Relaxed structures: ZnCr2O4

Biaxial strain was applied to ZnCr2O4 in the (001) plane. Positive strain is tensile. The atoms and the rest of the lattice relaxed, so that the only stress is the imposed one.

ZnCr2O4 (I41/amd), +0.75% biaxial strain in the (001) plane, spin-polarized, relaxed in PBEsol (VASP):
{"group": "I4_1/amd", "origin": 2, "cell": {"a": 5.939, "c": 8.077}, "sites": [["Cr", "8d", 0, 0, 0.5], ["O", "16h", 0, 0.0283, 0.2555], ["Zn", "4a", 0, 0.25, 0.875]]}

ZnCr2O4 (I41/amd), +1.5% biaxial strain in the (001) plane, spin-polarized, relaxed in PBEsol (VASP):
{"group": "I4_1/amd", "origin": 2, "cell": {"a": 5.983, "c": 7.996}, "sites": [["Cr", "8d", 0, 0, 0.5], ["O", "16h", 0, 0.0304, 0.2534], ["Zn", "4a", 0, 0.25, 0.875]]}

ZnCr2O4 (I41/amd), +2.25% biaxial strain in the (001) plane, spin-polarized, relaxed in PBEsol (VASP):
{"group": "I4_1/amd", "origin": 2, "cell": {"a": 6.028, "c": 7.914}, "sites": [["Cr", "8d", 0, 0, 0.5], ["O", "16h", 0, 0.0325, 0.2511], ["Zn", "4a", 0, 0.25, 0.875]]}

ZnCr2O4 (I41/amd), +2.25% biaxial strain in the (001) plane, other dimensions held, spin-polarized, relaxed in PBEsol (VASP):
{"group": "I4_1/amd", "origin": 2, "cell": {"a": 6.028, "c": 8.157}, "sites": [["Cr", "8d", 0, 0, 0.5], ["O", "16h", 0, 0.0298, 0.256], ["Zn", "4a", 0, 0.25, 0.875]]}
